Relaxed structures: Bi3TeSe2

The amount of P in Bi3TeSe2 was varied, by putting it in place of one Se atom (site 2 of 2) in cells of 36 and 12 atoms. In each cell the atoms and the lattice relaxed.

P substituting for Se (site 2 of 2) in Bi3TeSe2 (P-3m1), 8.33% P, relaxed in PBE+D3(BJ) (GPAW):
{"group": "P31m", "cell": {"a": 7.347, "c": 23.137}, "sites": [["Bi", "1a", 0, 0, 0.4606], ["Bi", "1a", 0, 0, 0.711], ["Bi", "2b", "1/3", "2/3", 0.461], ["Bi", "2b", "1/3", "2/3", 0.7079], ["Bi", "3c", 0, 0.3154, 0.8908], ["Bi", "3c", 0, 0.3343, 0.1114], ["Bi", "3c", 0, 0.667, 0.2916], ["Bi", "3c", 0, 0.6672, 0.5399], ["P", "1a", 0, 0, 0.9543], ["Se", "2b", "1/3", "2/3", 0.9524], ["Se", "3c", 0, 0.3334, 0.3592], ["Se", "3c", 0, 0.3341, 0.6399], ["Se", "3c", 0, 0.6699, 0.046], ["Te", "1a", 0, 0, 0.2028], ["Te", "2b", "1/3", "2/3", 0.2033], ["Te", "3c", 0, 0.6654, 0.7952]]}

P substituting for Se (site 2 of 2) in Bi3TeSe2 (P-3m1), 25% P, relaxed in PBE+D3(BJ) (GPAW):
12
Lattice="2.0904 -3.6206 0 2.0904 3.6206 0 0 0 23.3101" pbc="T T T"
Se 2.09 1.207 0.973
Bi 0 0 2.513
Te 2.09 -1.207 4.687
Bi 2.09 1.207 6.753
Se 0 0 8.359
Bi 2.09 -1.207 10.747
Bi 2.09 1.207 12.681
Se 0 0 14.854
Bi 2.09 -1.207 16.57
Te 2.09 1.207 18.499
Bi 0 0 20.944
P 2.09 -1.207 22.281
